Relaxed structures: TaNi3

A uniaxial stress strained TaNi3 along [100]. Positive strain is tensile. The atoms and the rest of the lattice relaxed, so that the only stress is the imposed one.

TaNi3 (Pmmn), -2% uniaxial strain along [100], relaxed in r2SCAN (VASP):
{"group": "Pmmn", "origin": 2, "cell": {"a": 4.127, "b": 5.084, "c": 4.544}, "sites": [["Ni", "2b", 0.25, 0.75, 0.1834], ["Ni", "4e", 0.25, 0.0018, 0.6571], ["Ta", "2a", 0.25, 0.25, 0.1499]]}

TaNi3 (Pmmn), -2% uniaxial strain along [100], relaxed in PBEsol (VASP):
{"group": "Pmmn", "origin": 2, "cell": {"a": 4.109, "b": 5.066, "c": 4.529}, "sites": [["Ni", "2b", 0.25, 0.75, 0.1834], ["Ni", "4e", 0.25, 0.0019, 0.6577], ["Ta", "2a", 0.25, 0.25, 0.1506]]}

TaNi3 (Pmmn), -1% uniaxial strain along [100], relaxed in r2SCAN (VASP):
{"group": "Pmmn", "origin": 2, "cell": {"a": 4.169, "b": 5.073, "c": 4.526}, "sites": [["Ni", "2b", 0.25, 0.75, 0.1825], ["Ni", "4e", 0.25, 0.0011, 0.6576], ["Ta", "2a", 0.25, 0.25, 0.1501]]}

TaNi3 (Pmmn), -1% uniaxial strain along [100], relaxed in PBEsol (VASP):
{"group": "Pmmn", "origin": 2, "cell": {"a": 4.151, "b": 5.056, "c": 4.511}, "sites": [["Ni", "2b", 0.25, 0.75, 0.1824], ["Ni", "4e", 0.25, 0.0012, 0.6582], ["Ta", "2a", 0.25, 0.25, 0.151]]}

TaNi3 (Pmmn), +1% uniaxial strain along [100], relaxed in r2SCAN (VASP):
{"group": "Pmmn", "origin": 2, "cell": {"a": 4.253, "b": 5.054, "c": 4.493}, "sites": [["Ni", "2b", 0.25, 0.75, 0.1808], ["Ni", "4e", 0.25, 0.5001, 0.6583], ["Ta", "2a", 0.25, 0.25, 0.1505]]}

TaNi3 (Pmmn), +1% uniaxial strain along [100], relaxed in PBEsol (VASP):
{"group": "Pmmn", "origin": 2, "cell": {"a": 4.235, "b": 5.037, "c": 4.477}, "sites": [["Ni", "2b", 0.25, 0.75, 0.1806], ["Ni", "4e", 0.25, 0.5001, 0.659], ["Ta", "2a", 0.25, 0.25, 0.1515]]}

TaNi3 (Pmmn), +2% uniaxial strain along [100], relaxed in r2SCAN (VASP):
{"group": "Pmmn", "origin": 2, "cell": {"a": 4.296, "b": 5.045, "c": 4.478}, "sites": [["Ni", "2b", 0.25, 0.75, 0.1799], ["Ni", "4e", 0.25, 0.5008, 0.6586], ["Ta", "2a", 0.25, 0.25, 0.1507]]}

TaNi3 (Pmmn), +2% uniaxial strain along [100], relaxed in PBEsol (VASP):
{"group": "Pmmn", "origin": 2, "cell": {"a": 4.277, "b": 5.028, "c": 4.462}, "sites": [["Ni", "2b", 0.25, 0.75, 0.1797], ["Ni", "4e", 0.25, 0.5007, 0.6594], ["Ta", "2a", 0.25, 0.25, 0.1517]]}

TaNi3 (Pmmn), +2% uniaxial strain along [100], other dimensions held, relaxed in r2SCAN (VASP):
{"group": "Pmmn", "origin": 2, "cell": {"a": 4.296, "b": 5.063, "c": 4.509}, "sites": [["Ni", "2b", 0.25, 0.75, 0.1799], ["Ni", "4e", 0.25, 0.5005, 0.6584], ["Ta", "2a", 0.25, 0.25, 0.1502]]}

TaNi3 (Pmmn), +2% uniaxial strain along [100], other dimensions held, relaxed in PBEsol (VASP):
{"group": "Pmmn", "origin": 2, "cell": {"a": 4.277, "b": 5.046, "c": 4.493}, "sites": [["Ni", "2b", 0.25, 0.75, 0.1797], ["Ni", "4e", 0.25, 0.5005, 0.6592], ["Ta", "2a", 0.25, 0.25, 0.1512]]}
